Relaxed structures from a DFT study of B on N's site in AlN (P63mc); B relaxed off the site, like an interstitial beside a vacancy

They can include metastable forms, forms that only their symmetry keeps from distorting, and reference structures, such as a clean host or a free molecule. Many lattices were held, and may come from another functional.

A supercell with the defect (36 Al, 1 B and 35 N atoms, charge +4), relaxed in r2SCAN:
72
Lattice="9.3154 0 0 4.6577 8.0673 0 0 0 9.952" pbc="T T T"
B 1.634 2.735 1.77
N 6.164 1.797 1.896
N 2.907 1.971 1.873
N 10.923 4.22 1.873
N 4.737 4.527 1.879
N 7.785 4.459 1.891
N 12.402 7.128 1.896
N 6.202 7.2 1.891
N 9.297 7.16 1.892
Al 4.633 0.877 2.481
Al 6.238 3.596 2.506
Al 4.681 6.293 2.506
Al 7.75 6.267 2.497
Al 10.839 6.263 2.481
Al 7.475 0.73 2.595
Al 1.563 0.783 2.64
Al 9.223 3.651 2.64
Al 3.34 3.721 2.652
N 4.629 0.906 4.345
N 10.861 6.246 4.345
N 7.764 0.898 4.394
N 6.215 3.59 4.385
N 4.664 6.278 4.385
N 7.757 6.272 4.375
N 1.538 0.901 4.461
N 3.137 3.605 4.454
N 9.312 3.572 4.461
Al 3.117 1.801 5.028
Al 6.176 1.817 4.993
Al 4.701 4.507 5.039
Al 7.733 4.5 5.017
Al 10.881 4.488 5.028
Al 6.211 7.136 5.017
Al 12.425 7.129 4.993
Al 9.299 7.162 4.975
Al 9.297 1.782 5.064
N 3.119 1.795 6.899
N 6.193 1.792 6.872
N 4.678 4.493 6.901
N 7.748 4.491 6.885
N 10.877 4.492 6.899
N 6.211 7.152 6.885
N 9.314 7.169 6.87
N 12.411 7.156 6.871
N 9.301 1.784 6.99
Al 1.596 0.858 7.413
Al 7.7 0.86 7.438
Al 3.135 3.603 7.437
Al 9.304 3.642 7.413
Al 4.667 0.884 7.466
Al 6.215 3.587 7.481
Al 4.661 6.278 7.481
Al 7.764 6.275 7.478
Al 10.862 6.288 7.466
N 1.579 0.891 9.333
N 3.135 3.604 9.335
N 9.323 3.613 9.333
N 4.665 0.895 9.388
N 7.745 0.887 9.373
Al 9.316 1.793 9.415
N 6.227 3.582 9.374
N 4.663 6.292 9.374
N 7.762 6.275 9.378
N 10.87 6.283 9.388
Al 3.119 1.811 9.775
Al 10.891 4.485 9.775
Al 6.209 1.807 9.936
Al 4.687 4.499 9.921
Al 7.763 4.484 9.931
Al 6.212 7.171 9.931
Al 9.302 7.163 9.935
Al 12.432 7.163 9.936

A supercell with the defect (96 Al, 1 B and 95 N atoms, charge +4), relaxed in r2SCAN:
192
Lattice="12.4205 0 0 6.2102 10.7565 0 0 0 14.928" pbc="T T T"
B 1.615 2.724 1.777
N 6.177 1.815 1.891
N 9.295 1.798 1.891
N 2.895 1.972 1.858
N 14.024 4.209 1.857
N 4.732 4.525 1.878
N 7.787 4.488 1.894
N 10.87 4.459 1.888
N 12.422 7.138 1.894
N 15.528 7.131 1.891
N 6.228 7.189 1.894
N 9.32 7.173 1.896
N 17.072 9.84 1.891
N 7.744 9.873 1.888
N 10.84 9.878 1.894
N 13.964 9.855 1.901
Al 4.715 0.866 2.506
Al 7.712 0.89 2.49
Al 6.261 3.607 2.499
Al 9.301 3.591 2.509
Al 4.702 6.308 2.499
Al 7.771 6.279 2.493
Al 10.85 6.281 2.498
Al 13.976 6.34 2.506
Al 6.207 8.949 2.509
Al 9.312 8.945 2.498
Al 15.494 8.923 2.489
Al 12.409 8.957 2.487
Al 10.575 0.727 2.601
Al 1.579 0.766 2.628
Al 3.331 3.716 2.642
Al 12.321 3.673 2.627
N 1.544 0.895 4.443
N 4.626 0.915 4.364
N 7.758 0.899 4.379
N 10.872 0.899 4.394
N 3.129 3.6 4.45
N 6.213 3.591 4.389
N 9.322 3.583 4.397
N 12.415 3.579 4.442
N 13.973 6.238 4.364
N 4.664 6.275 4.389
N 7.765 6.276 4.386
N 10.867 6.262 4.387
N 6.212 8.971 4.397
N 9.304 8.969 4.387
N 12.412 8.959 4.375
N 15.525 8.959 4.379
Al 6.208 1.803 4.993
Al 9.288 1.809 5.023
Al 4.701 4.507 5.048
Al 7.766 4.491 4.996
Al 10.84 4.495 5.042
Al 6.22 7.169 4.996
Al 9.312 7.169 4.991
Al 12.41 7.168 4.989
Al 15.534 7.164 4.993
Al 7.761 9.829 5.042
Al 17.078 9.828 5.023
Al 10.86 9.853 4.989
Al 13.964 9.855 4.986
Al 3.111 1.798 5.052
Al 12.409 1.786 5.052
Al 13.98 4.485 5.052
N 3.099 1.792 6.918
N 6.204 1.791 6.876
N 9.316 1.787 6.898
N 12.414 1.789 6.921
N 4.664 4.485 6.913
N 7.765 4.481 6.882
N 10.87 4.479 6.914
N 13.969 4.477 6.918
N 6.21 7.173 6.882
N 9.317 7.172 6.878
N 12.424 7.168 6.873
N 15.521 7.166 6.876
N 7.761 9.863 6.914
N 10.867 9.864 6.873
N 13.969 9.858 6.872
N 17.074 9.863 6.898
Al 1.548 0.893 7.522
Al 4.665 0.89 7.492
Al 7.754 0.888 7.48
Al 10.86 0.892 7.515
Al 3.115 3.591 7.507
Al 6.221 3.583 7.489
Al 9.307 3.587 7.492
Al 12.415 3.583 7.522
Al 4.66 6.285 7.49
Al 7.765 6.276 7.479
Al 10.868 6.284 7.484
Al 13.971 6.284 7.492
Al 6.207 8.956 7.492
Al 9.324 8.959 7.484
Al 12.42 8.963 7.474
Al 15.514 8.96 7.48
N 1.547 0.901 9.427
N 4.663 0.893 9.38
N 7.759 0.892 9.37
N 10.87 0.897 9.418
N 3.112 3.59 9.394
N 6.217 3.582 9.377
N 9.311 3.585 9.377
N 12.421 3.578 9.428
N 4.658 6.283 9.377
N 7.766 6.276 9.372
N 10.871 6.282 9.373
N 13.973 6.282 9.38
N 6.207 8.961 9.377
N 9.323 8.963 9.373
N 12.42 8.964 9.37
N 15.519 8.963 9.37
Al 10.849 4.496 9.95
Al 7.766 9.836 9.95
Al 3.124 1.796 9.955
Al 6.215 1.793 9.961
Al 9.295 1.797 9.956
Al 12.413 1.788 9.998
Al 4.675 4.492 9.953
Al 7.762 4.488 9.961
Al 13.985 4.497 9.955
Al 6.215 7.168 9.961
Al 9.315 7.171 9.959
Al 12.418 7.177 9.962
Al 15.528 7.175 9.961
Al 17.072 9.841 9.956
Al 10.872 9.855 9.962
Al 13.969 9.858 9.961
N 4.678 4.493 11.849
N 10.845 4.499 11.846
N 7.767 9.832 11.846
N 3.13 1.798 11.861
N 6.213 1.796 11.863
N 9.291 1.798 11.854
N 7.765 4.487 11.858
N 13.99 4.501 11.861
N 6.216 7.17 11.858
N 9.315 7.17 11.859
N 12.418 7.172 11.866
N 15.529 7.172 11.863
N 17.071 9.836 11.854
N 10.868 9.857 11.866
N 13.971 9.859 11.865
N 12.413 1.788 12.004
Al 1.618 0.846 12.352
Al 10.785 0.849 12.385
Al 4.683 0.888 12.423
Al 7.75 0.892 12.441
Al 3.137 3.604 12.384
Al 6.222 3.591 12.431
Al 9.304 3.592 12.432
Al 12.409 3.667 12.352
Al 4.669 6.282 12.431
Al 7.765 6.276 12.438
Al 10.859 6.287 12.438
Al 13.978 6.301 12.423
Al 9.322 8.949 12.438
Al 6.21 8.951 12.433
Al 12.42 8.964 12.443
Al 15.516 8.955 12.441
N 1.581 0.882 14.29
N 10.843 0.882 14.325
Al 12.417 1.79 14.261
N 3.132 3.601 14.297
N 6.223 3.589 14.337
N 9.323 3.582 14.339
N 12.422 3.617 14.29
N 4.667 6.284 14.337
N 7.767 6.277 14.342
N 10.868 6.27 14.346
N 6.211 8.973 14.339
N 9.311 8.966 14.346
N 4.663 0.898 14.354
N 7.76 0.895 14.35
N 13.976 6.278 14.354
N 12.416 8.961 14.352
N 15.523 8.962 14.35
Al 3.119 1.808 14.75
Al 13.993 4.486 14.749
Al 6.218 1.806 14.907
Al 9.305 1.799 14.905
Al 4.69 4.501 14.894
Al 7.772 4.49 14.916
Al 10.858 4.483 14.902
Al 6.222 7.175 14.916
Al 9.313 7.17 14.919
Al 12.41 7.17 14.911
Al 15.541 7.171 14.907
Al 17.078 9.848 14.905
Al 7.759 9.851 14.902
Al 10.862 9.852 14.911
Al 13.968 9.857 14.919

A supercell with the defect (36 Al, 1 B and 35 N atoms, charge +4), relaxed in HSE06 with r2SCAN's correction to the forces for the k-mesh:
72
Lattice="9.3133 0 0 4.6567 8.0656 0 0 0 9.9491" pbc="T T T"
B 1.64 2.738 1.77
N 6.163 1.797 1.896
N 2.902 1.973 1.875
N 10.922 4.214 1.875
N 4.736 4.526 1.879
N 7.783 4.458 1.89
N 12.399 7.126 1.896
N 6.201 7.199 1.89
N 9.296 7.158 1.891
Al 4.633 0.877 2.479
Al 6.237 3.596 2.505
Al 4.68 6.292 2.506
Al 7.748 6.266 2.495
Al 10.837 6.262 2.479
Al 7.468 0.727 2.597
Al 1.564 0.781 2.639
Al 9.22 3.653 2.638
Al 3.343 3.722 2.656
N 4.628 0.906 4.342
N 10.859 6.244 4.342
N 7.762 0.898 4.391
N 6.214 3.589 4.384
N 4.663 6.277 4.384
N 7.755 6.27 4.373
N 1.538 0.901 4.457
N 3.137 3.604 4.456
N 9.31 3.571 4.457
Al 3.116 1.8 5.027
Al 6.175 1.817 4.993
Al 4.701 4.507 5.039
Al 7.732 4.499 5.015
Al 10.878 4.487 5.026
Al 6.21 7.135 5.015
Al 12.422 7.128 4.993
Al 9.297 7.16 4.972
Al 9.294 1.781 5.059
N 3.117 1.793 6.898
N 6.192 1.791 6.871
N 4.678 4.492 6.899
N 7.746 4.49 6.882
N 10.873 4.49 6.898
N 6.21 7.151 6.883
N 9.312 7.168 6.867
N 12.408 7.155 6.87
N 9.298 1.783 6.98
Al 1.592 0.859 7.41
Al 7.701 0.861 7.437
Al 3.135 3.602 7.432
Al 9.301 3.638 7.41
Al 4.666 0.883 7.462
Al 6.214 3.586 7.478
Al 4.66 6.277 7.478
Al 7.762 6.274 7.474
Al 10.859 6.288 7.462
N 1.577 0.891 9.332
N 3.135 3.603 9.331
N 9.321 3.61 9.332
N 4.664 0.895 9.386
N 7.746 0.888 9.373
Al 9.315 1.794 9.435
N 6.226 3.582 9.372
N 4.662 6.291 9.372
N 7.761 6.274 9.375
N 10.867 6.281 9.386
Al 3.118 1.811 9.766
Al 10.888 4.484 9.767
Al 6.207 1.806 9.933
Al 4.685 4.498 9.918
Al 7.761 4.483 9.927
Al 6.211 7.169 9.927
Al 9.3 7.162 9.932
Al 12.429 7.161 9.933

A supercell with the defect (36 Al, 1 B and 35 N atoms, charge +4), relaxed in PBEsol with r2SCAN's correction to the forces for the k-mesh:
72
Lattice="9.3391 0 0 4.6695 8.0879 0 0 0 9.9644" pbc="T T T"
B 1.652 2.75 1.732
N 6.177 1.805 1.897
N 2.914 1.977 1.873
N 10.952 4.229 1.873
N 4.748 4.538 1.879
N 7.8 4.474 1.89
N 12.435 7.142 1.897
N 6.218 7.213 1.89
N 9.32 7.177 1.893
Al 4.642 0.881 2.479
Al 6.252 3.605 2.509
Al 4.692 6.308 2.509
Al 7.769 6.283 2.499
Al 10.866 6.276 2.479
Al 7.504 0.738 2.588
Al 1.557 0.785 2.632
Al 9.241 3.652 2.632
Al 3.35 3.731 2.664
N 4.639 0.91 4.351
N 7.782 0.899 4.396
N 6.231 3.599 4.392
N 4.675 6.294 4.392
N 7.776 6.287 4.382
N 10.889 6.26 4.351
N 1.542 0.904 4.459
N 3.144 3.613 4.47
N 9.336 3.58 4.459
Al 3.122 1.802 5.036
Al 6.193 1.82 4.999
Al 4.715 4.519 5.047
Al 7.755 4.509 5.021
Al 10.904 4.498 5.035
Al 12.455 7.149 4.999
Al 6.226 7.157 5.022
Al 9.323 7.18 4.976
Al 9.318 1.785 5.062
N 3.123 1.796 6.915
N 6.212 1.794 6.885
N 4.69 4.504 6.913
N 7.769 4.5 6.896
N 10.9 4.501 6.914
N 6.226 7.173 6.896
N 9.337 7.187 6.876
N 12.443 7.177 6.885
N 9.324 1.788 6.975
Al 1.585 0.867 7.426
Al 3.142 3.611 7.442
Al 9.326 3.635 7.426
Al 4.68 0.884 7.473
Al 7.734 0.871 7.455
Al 6.232 3.594 7.488
Al 4.672 6.295 7.488
Al 7.784 6.291 7.482
Al 10.889 6.306 7.473
N 3.144 3.614 9.346
N 1.582 0.892 9.354
N 4.681 0.896 9.4
N 7.773 0.894 9.399
N 6.242 3.593 9.386
N 9.345 3.622 9.354
N 4.675 6.307 9.386
N 7.784 6.292 9.387
N 10.898 6.304 9.4
Al 9.347 1.802 9.531
Al 3.131 1.815 9.778
Al 10.919 4.5 9.778
Al 6.225 1.813 9.948
Al 4.698 4.51 9.932
Al 7.78 4.498 9.94
Al 6.229 7.184 9.94
Al 9.325 7.182 9.947
Al 12.465 7.18 9.948
